Relaxed structures: Ca2Pd4Ge3Si

One point defect at a time was put into Ca2Pd4Ge3Si: Ge-on-Ca antisite; Pd vacancy (site 3 of 3); Si interstitial. The perfect cell has 30 atoms. Its lattice was held, and the atoms relaxed.

Ca2Pd4Ge3Si (P-4m2), relaxed in r2SCAN:
{"group": "P-4m2", "cell": {"a": 4.23, "c": 10.294}, "sites": [["Ca", "2g", 0, 0.5, 0.7451], ["Ge", "1c", 0.5, 0.5, 0.5], ["Ge", "2g", 0, 0.5, 0.1321], ["Pd", "1a", 0, 0, 0], ["Pd", "1b", 0.5, 0.5, 0], ["Pd", "2g", 0, 0.5, 0.3737], ["Si", "1d", 0, 0, 0.5]]}

Ca2Pd4Ge3Si (P-4m2), relaxed in PBEsol:
{"group": "P-4m2", "cell": {"a": 4.193, "c": 10.267}, "sites": [["Ca", "2g", 0, 0.5, 0.7454], ["Ge", "1c", 0.5, 0.5, 0.5], ["Ge", "2g", 0, 0.5, 0.1327], ["Pd", "1a", 0, 0, 0], ["Pd", "1b", 0.5, 0.5, 0], ["Pd", "2g", 0, 0.5, 0.3727], ["Si", "1d", 0, 0, 0.5]]}

A neutral Ge-on-Ca antisite in Ca2Pd4Ge3Si (P-4m2), 30-atom cell, relaxed in r2SCAN:
30
Lattice="4.2301 4.2301 0 -4.2301 8.4603 0 0 0 10.2942" pbc="T T T"
Pd 0.008 0.024 0.018
Pd 2.09 2.107 0.019
Pd -0.008 4.206 0.018
Pd -2.115 6.345 0.025
Pd 2.14 6.354 0.019
Pd 0 8.46 0.024
Ge -2.115 4.23 1.399
Ge 2.115 4.23 1.385
Ge -2.115 8.461 1.399
Ge 0 2.115 1.949
Ca 0.001 6.345 2.626
Ca -0.001 10.575 2.626
Pd 2.115 4.23 3.871
Pd -2.109 8.45 3.897
Pd 2.109 8.47 3.897
Si 0.016 4.288 5.164
Ge -2.115 6.345 5.188
Ge 2.06 6.334 5.156
Si 0 8.46 5.183
Ge -2.06 10.587 5.156
Si -0.016 12.633 5.164
Pd 0 2.115 6.357
Pd -0.021 6.373 6.529
Pd 0.021 10.548 6.529
Ca -2.103 4.22 7.698
Ca 2.115 4.23 7.687
Ca -2.127 8.471 7.698
Ge 0 2.115 8.87
Ge 0.014 6.332 8.991
Ge -0.014 10.589 8.991

A neutral Ge-on-Ca antisite in Ca2Pd4Ge3Si (P-4m2), 30-atom cell, relaxed in PBEsol:
30
Lattice="4.1933 4.1933 0 -4.1933 8.3866 0 0 0 10.267" pbc="T T T"
Pd 0.007 0.017 0.024
Pd 2.078 2.09 0.025
Pd -0.007 4.176 0.024
Pd -2.097 6.29 0.01
Pd 2.115 6.297 0.025
Pd 0 8.387 0.011
Ge 2.097 4.193 1.393
Ge -2.092 8.381 1.394
Ge 2.092 8.392 1.394
Ge 0 2.097 2.041
Ca 0.004 6.288 2.618
Ca -0.004 10.485 2.618
Pd -2.098 4.201 3.862
Pd 2.097 4.193 3.854
Pd -2.095 8.379 3.862
Si 0.009 4.219 5.145
Ge 2.075 6.286 5.137
Ge -2.075 10.487 5.137
Si -0.009 12.554 5.145
Ge -2.097 6.29 5.163
Si 0 8.387 5.155
Pd 0 2.097 6.4
Pd -0.01 6.308 6.493
Pd 0.01 10.465 6.493
Ca -2.09 4.189 7.675
Ca 2.097 4.193 7.669
Ca -2.103 8.39 7.675
Ge 0 2.097 8.872
Ge 0.016 6.275 8.946
Ge -0.016 10.498 8.946

A neutral Pd vacancy (site 3 of 3) in Ca2Pd4Ge3Si (P-4m2), 30-atom cell, relaxed in r2SCAN:
29
Lattice="4.2301 4.2301 0 -4.2301 8.4603 0 0 0 10.2942" pbc="T T T"
Pd 2.073 6.355 0.013
Pd -2.073 10.566 0.013
Ge 2.115 4.23 1.379
Ge -2.093 8.441 1.362
Ge 2.093 8.48 1.362
Ca 0 2.115 2.517
Ca -0.016 6.33 2.657
Ca 0.016 10.591 2.657
Pd 2.115 4.23 3.907
Pd 2.105 8.353 3.866
Pd -2.105 8.567 3.866
Si 0.011 0.154 5.14
Si -0.011 4.076 5.14
Ge -2.115 6.345 5.115
Si 0 8.46 5.127
Ge 1.619 2.113 5.453
Ge 2.611 6.347 5.453
Pd 0.145 6.262 6.256
Pd -0.145 10.659 6.256
Ca -2.113 4.259 7.635
Ca -2.117 8.431 7.635
Ca 2.115 4.23 7.719
Ge -0.009 6.361 8.828
Ge 0.009 10.56 8.828
Ge 0 2.115 9.035
Pd -2.115 6.345 10.237
Pd 0 8.46 10.233
Pd -0.007 4.27 10.282
Pd 0.007 12.65 10.282

A neutral Pd vacancy (site 3 of 3) in Ca2Pd4Ge3Si (P-4m2), 30-atom cell, relaxed in PBEsol:
29
Lattice="4.1933 4.1933 0 -4.1933 8.3866 0 0 0 10.267" pbc="T T T"
Ge 2.097 4.193 1.382
Ge -2.082 8.375 1.364
Ge 2.082 8.398 1.364
Ca 0 2.097 2.521
Ca -0.014 6.277 2.641
Ca 0.014 10.496 2.641
Pd 2.097 4.193 3.894
Pd 2.088 8.278 3.85
Pd -2.088 8.495 3.85
Si 0.01 0.12 5.132
Si -0.01 4.073 5.132
Ge -2.097 6.29 5.1
Si 0 8.387 5.12
Ge 1.619 2.098 5.443
Ge 2.574 6.289 5.443
Pd 0.14 6.221 6.274
Pd -0.14 10.552 6.274
Ca -2.094 4.228 7.621
Ca -2.099 8.352 7.621
Ca 2.097 4.193 7.697
Ge -0.004 6.302 8.812
Ge 0.004 10.471 8.812
Ge 0 2.097 8.929
Pd -0.003 4.217 10.245
Pd -2.097 6.29 10.219
Pd 0 8.387 10.217
Pd 0.003 12.556 10.245
Pd 2.071 6.294 10.265
Pd -2.071 10.479 10.265

A neutral Si interstitial in Ca2Pd4Ge3Si (P-4m2), 30-atom cell, relaxed in r2SCAN:
31
Lattice="4.2301 4.2301 0 -4.2301 8.4603 0 0 0 10.2942" pbc="T T T"
Pd 1.976 2.125 0.017
Pd 4.124 4.208 0.005
Pd -0.127 8.464 0.044
Pd -0.189 4.23 0.051
Pd -2.251 6.318 0.105
Pd 1.96 6.345 0.057
Ge 1.99 4.216 1.32
Ge -2.246 8.5 1.376
Ge 1.94 8.412 1.474
Ca -0.101 5.904 2.634
Ca -0.142 2.1 2.665
Ca -0.086 11.028 2.661
Pd -0.217 8.472 2.868
Pd 1.996 4.208 3.834
Si -2.336 8.552 3.957
Pd -2.061 4.195 4.07
Ge -2.247 6.438 5.208
Ge 1.922 2.148 5.259
Si -0.01 4.196 5.311
Si 3.995 4.275 5.307
Ge 1.972 6.254 5.252
Si -0.092 8.445 5.301
Pd -0.145 6.342 6.526
Pd -0.153 10.599 6.468
Pd -0.16 2.095 6.572
Ca 1.983 8.469 7.75
Ca -2.236 8.456 7.752
Ca 1.949 4.228 7.857
Ge -0.166 2.118 9.016
Ge -0.156 6.354 9
Ge -0.111 10.548 8.961

A neutral Si interstitial in Ca2Pd4Ge3Si (P-4m2), 30-atom cell, relaxed in PBEsol:
31
Lattice="4.1933 4.1933 0 -4.1933 8.3866 0 0 0 10.267" pbc="T T T"
Pd 1.96 2.108 0.013
Pd -0.183 4.187 0.05
Pd 4.083 4.175 0.005
Pd -2.231 6.262 0.106
Pd 1.948 6.284 0.054
Pd -0.127 8.39 0.054
Ge 1.973 4.176 1.335
Ge -2.236 8.43 1.373
Ge 1.928 8.332 1.471
Ca -0.093 5.852 2.607
Ca -0.137 2.079 2.661
Ca -0.085 10.934 2.651
Pd -0.226 8.397 2.862
Pd 1.972 4.172 3.827
Si -2.331 8.475 3.943
Pd -2.037 4.16 4.016
Ge 1.948 6.219 5.233
Ge -2.224 6.36 5.193
Ge 1.914 2.129 5.252
Si -0.025 4.172 5.301
Si 3.952 4.23 5.301
Si -0.061 8.378 5.285
Pd -0.147 6.297 6.525
Pd -0.145 10.5 6.473
Pd -0.163 2.083 6.555
Ca -2.216 8.382 7.732
Ca 1.969 8.394 7.743
Ca 1.928 4.193 7.831
Ge -0.109 10.456 8.936
Ge -0.162 2.097 8.977
Ge -0.154 6.298 8.976
